Crystal record: BAl2PAs2 (P3m1)

This crystal was derived from GaAl2PAs2 (P3m1; itself made from AlAs by substitution) by replacing Ga by B.

Method
PBEsol: plane-wave DFT (VASP), gave the structure
HSE06@PBE: hybrid DFT (GPAW), at the PBEsol geometry
PET-OMat-S: machine-learned potential, relaxed for itself

Computing times, on virtual CPUs of a shared Intel Xeon server
Method | k-points | One run
PBEsol (VASP) | 8×8×3 | not given
SCAN (GPAW) | 8×8×3 | 94 s on 2 CPUs
HSE06@PBE (GPAW) | 4×4×2 | 34 s on 1 CPU
PET-OMat-S | n/a | under 1 s on 1 CPU
One run is the wall time to compute the 6-atom cell from scratch, at fixed geometry with those k-points, plus any analysis of its bands, orbitals and charges, which differs between methods.

The formation energy's elemental references include orthorhombic P. The hardness isn't simulated, but is estimated as 0.151 times the shear modulus, by Teter's empirical rule. In tests on known covalent crystals, that was typically within 20% of the measured hardness, and at times 50% off. It leaves out the hardening of real samples by alloying, dopants and other defects.

Structure
The crystal is trigonal (P3m1). Its primitive cell in POSCAR format:
BAl2PAs2
1.0
3.7489 0 0
-1.8745 3.2467 0
0 0 9.3715
Al P B As
2 1 1 2
Direct
0 0 0.0035
0.3333 0.6667 0.6606
0 0 0.7524
0.6667 0.3333 0.3288
0.6667 0.3333 0.1075
0.3333 0.6667 0.3972

B has 4 As at 2.07 to 2.26 Å.

Stability
At 0 K, PBEsol finds no imaginary vibration at the zone centre.

Properties
Property | PBEsol | HSE06@PBE | PET-OMat-S
Band gap (eV) | 0.60 | 1.40 | n/a
Formation energy (eV/atom) | −0.166 | n/a | −0.206
Volume per atom (Å³) | 19.01 | n/a | 19.50
Bulk modulus (GPa) | 88 | n/a | 84
Vickers hardness estimate (GPa) | 7.8 | n/a | 7.6

In PBEsol the gap is direct; the valence edge is mainly As p; the conduction edge is mainly B s and As s.